Relaxed structures: GaSb

Films of GaSb with (110) faces were cut to different thicknesses. Each has the bulk's composition, and bare surfaces. The in-plane lattice was held at the bulk's, and all atoms relaxed.

The (110) surface of GaSb (F-43m), 6.6 Å film, relaxed in PBE (GPAW):
6
Lattice="6.2106 0 0 0 4.3915 0 0 0 17.3946" pbc="T T F"
Sb 4.696 0 6.245
Ga 3.345 2.196 6.94
Ga 5.898 0 8.697
Sb 1.31 2.196 8.697
Ga 3.345 2.196 10.455
Sb 4.696 0 11.15

The (110) surface of GaSb (F-43m), 11.0 Å film, relaxed in PBE (GPAW):
10
Lattice="6.2106 0 0 0 4.3915 0 0 0 21.7892" pbc="T T F"
Sb 4.745 0 6.245
Ga 3.443 2.196 7.012
Ga 6.045 0 8.623
Sb 1.402 2.196 8.712
Sb 4.557 0 10.895
Ga 2.99 2.196 10.895
Sb 1.402 2.196 13.077
Ga 6.045 0 13.166
Ga 3.443 2.196 14.777
Sb 4.745 0 15.545
